Relaxed structures: Al3P2As

In Al3P2As, every P atom was replaced by N or Sb. Each began in the structure of Al3P2As, and the atoms and the lattice relaxed within its symmetry.

Al3P2As (I-4m2), relaxed in PBEsol+D3(BJ) (GPAW):
{"group": "I-4m2", "cell": {"a": 3.892, "c": 16.472}, "sites": [["Al", "2b", 0, 0, 0.5], ["Al", "4e", 0, 0, 0.1627], ["As", "2c", 0, 0.5, 0.25], ["P", "4f", 0, 0.5, 0.5813]]}

Al3N2As (I-4m2), relaxed in PBEsol (VASP):
{"group": "I-4m2", "cell": {"a": 3.403, "c": 14.202}, "sites": [["Al", "2b", 0, 0, 0.5], ["Al", "4e", 0, 0, 0.135], ["As", "2c", 0, 0.5, 0.25], ["N", "4f", 0, 0.5, 0.5661]]}

Al3Sb2As (I-4m2), relaxed in PBEsol (VASP):
{"group": "I-4m2", "cell": {"a": 4.253, "c": 17.975}, "sites": [["Al", "2b", 0, 0, 0.5], ["Al", "4e", 0, 0, 0.1752], ["As", "2c", 0, 0.5, 0.25], ["Sb", "4f", 0, 0.5, 0.5876]]}

Al3Sb2As (I-4m2), relaxed in PBEsol+D3(BJ) (GPAW):
{"group": "I-4m2", "cell": {"a": 4.205, "c": 17.762}, "sites": [["Al", "2b", 0, 0, 0.5], ["Al", "4e", 0, 0, 0.1751], ["As", "2c", 0, 0.5, 0.25], ["Sb", "4f", 0, 0.5, 0.5876]]}
